Relaxed structures: YZn2Ga2

In YZn2Ga2, every Zn atom was replaced by Al, Cu or In. Each began in the structure of YZn2Ga2, and the atoms and the lattice relaxed within its symmetry.

YZn2Ga2 (I4/mmm), relaxed in WC (GPAW):
{"group": "I4/mmm", "cell": {"a": 4.075, "c": 10.672}, "sites": [["Ga", "4d", 0, 0.5, 0.25], ["Y", "2a", 0, 0, 0], ["Zn", "4e", 0, 0, 0.3904]]}

YZn2Ga2 (I4/mmm), relaxed in N12 (VASP):
{"group": "I4/mmm", "cell": {"a": 4.07, "c": 10.634}, "sites": [["Ga", "4d", 0, 0.5, 0.25], ["Y", "2a", 0, 0, 0], ["Zn", "4e", 0, 0, 0.3895]]}

YZn2Ga2 (I4/mmm), relaxed in HSE06 (our DFT code):
{"group": "I4/mmm", "cell": {"a": 4.096, "c": 10.913}, "sites": [["Ga", "4d", 0, 0.5, 0.25], ["Y", "2a", 0, 0, 0], ["Zn", "4e", 0, 0, 0.391]]}

YAl2Ga2 (I4/mmm), unstable to distortion according to a learned potential, relaxed in WC (GPAW):
{"group": "I4/mmm", "cell": {"a": 4.208, "c": 11.077}, "sites": [["Al", "4e", 0, 0, 0.3888], ["Ga", "4d", 0, 0.5, 0.25], ["Y", "2a", 0, 0, 0]]}

YAl2Ga2 (I4/mmm), unstable to distortion according to a learned potential, relaxed in N12 (VASP):
{"group": "I4/mmm", "cell": {"a": 4.186, "c": 10.93}, "sites": [["Al", "4e", 0, 0, 0.3883], ["Ga", "4d", 0, 0.5, 0.25], ["Y", "2a", 0, 0, 0]]}

YAl2Ga2 (I4/mmm), unstable to distortion according to a learned potential, relaxed in r2SCAN (our DFT code) (doubtful: it relaxed to a cell whose proportions differ from the given one's by over 8%):
{"group": "I4/mmm", "cell": {"a": 4.472, "c": 9.96}, "sites": [["Al", "4e", 0, 0, 0.3754], ["Ga", "4d", 0, 0.5, 0.25], ["Y", "2a", 0, 0, 0]]}

YAl2Ga2 (I4/mmm), unstable to distortion according to a learned potential, relaxed in HSE06 (our DFT code):
{"group": "I4/mmm", "cell": {"a": 4.239, "c": 11.033}, "sites": [["Al", "4e", 0, 0, 0.3877], ["Ga", "4d", 0, 0.5, 0.25], ["Y", "2a", 0, 0, 0]]}

YCu2Ga2 (I4/mmm), relaxed in WC (GPAW):
{"group": "I4/mmm", "cell": {"a": 4.016, "c": 10.365}, "sites": [["Cu", "4e", 0, 0, 0.3866], ["Ga", "4d", 0, 0.5, 0.25], ["Y", "2a", 0, 0, 0]]}

YCu2Ga2 (I4/mmm), relaxed in N12 (VASP):
{"group": "I4/mmm", "cell": {"a": 4.013, "c": 10.308}, "sites": [["Cu", "4e", 0, 0, 0.3856], ["Ga", "4d", 0, 0.5, 0.25], ["Y", "2a", 0, 0, 0]]}

YCu2Ga2 (I4/mmm), relaxed in r2SCAN (our DFT code):
{"group": "I4/mmm", "cell": {"a": 4.039, "c": 10.307}, "sites": [["Cu", "4e", 0, 0, 0.3851], ["Ga", "4d", 0, 0.5, 0.25], ["Y", "2a", 0, 0, 0]]}

YCu2Ga2 (I4/mmm), relaxed in HSE06 (our DFT code):
{"group": "I4/mmm", "cell": {"a": 4.07, "c": 10.388}, "sites": [["Cu", "4e", 0, 0, 0.3846], ["Ga", "4d", 0, 0.5, 0.25], ["Y", "2a", 0, 0, 0]]}

YIn2Ga2 (I4/mmm), unstable to distortion according to a learned potential, relaxed in WC (GPAW):
{"group": "I4/mmm", "cell": {"a": 4.761, "c": 10.25}, "sites": [["Ga", "4d", 0, 0.5, 0.25], ["In", "4e", 0, 0, 0.3699], ["Y", "2a", 0, 0, 0]]}

YIn2Ga2 (I4/mmm), unstable to distortion according to a learned potential, relaxed in N12 (VASP):
{"group": "I4/mmm", "cell": {"a": 4.728, "c": 10.316}, "sites": [["Ga", "4d", 0, 0.5, 0.25], ["In", "4e", 0, 0, 0.3706], ["Y", "2a", 0, 0, 0]]}

YIn2Ga2 (I4/mmm), unstable to distortion according to a learned potential, relaxed in r2SCAN (our DFT code):
{"group": "I4/mmm", "cell": {"a": 4.8, "c": 10.31}, "sites": [["Ga", "4d", 0, 0.5, 0.25], ["In", "4e", 0, 0, 0.3693], ["Y", "2a", 0, 0, 0]]}

YIn2Ga2 (I4/mmm), unstable to distortion according to a learned potential, relaxed in HSE06 (our DFT code):
{"group": "I4/mmm", "cell": {"a": 4.839, "c": 10.262}, "sites": [["Ga", "4d", 0, 0.5, 0.25], ["In", "4e", 0, 0, 0.3683], ["Y", "2a", 0, 0, 0]]}

YCu2Ga2 (I4/mmm), held on the lattice of YZn2Ga2, relaxed in PBEsol (our DFT code):
{"group": "I4/mmm", "cell": {"a": 4.067, "c": 10.625}, "sites": [["Cu", "4e", 0, 0, 0.3863], ["Ga", "4d", 0, 0.5, 0.25], ["Y", "2a", 0, 0, 0]]}

YCu2Ga2 (I4/mmm), held on the lattice of YZn2Ga2, relaxed in WC (GPAW):
{"group": "I4/mmm", "cell": {"a": 4.075, "c": 10.671}, "sites": [["Cu", "4e", 0, 0, 0.387], ["Ga", "4d", 0, 0.5, 0.25], ["Y", "2a", 0, 0, 0]]}

YCu2Ga2 (I4/mmm), held on the lattice of YZn2Ga2, relaxed in N12 (VASP):
{"group": "I4/mmm", "cell": {"a": 4.07, "c": 10.635}, "sites": [["Cu", "4e", 0, 0, 0.3861], ["Ga", "4d", 0, 0.5, 0.25], ["Y", "2a", 0, 0, 0]]}

YCu2Ga2 (I4/mmm), held on the lattice of YZn2Ga2, relaxed in r2SCAN (our DFT code):
{"group": "I4/mmm", "cell": {"a": 4.094, "c": 10.695}, "sites": [["Cu", "4e", 0, 0, 0.3857], ["Ga", "4d", 0, 0.5, 0.25], ["Y", "2a", 0, 0, 0]]}

YCu2Ga2 (I4/mmm), held on the lattice of YZn2Ga2, relaxed in HSE06 (our DFT code):
{"group": "I4/mmm", "cell": {"a": 4.095, "c": 10.911}, "sites": [["Cu", "4e", 0, 0, 0.3866], ["Ga", "4d", 0, 0.5, 0.25], ["Y", "2a", 0, 0, 0]]}
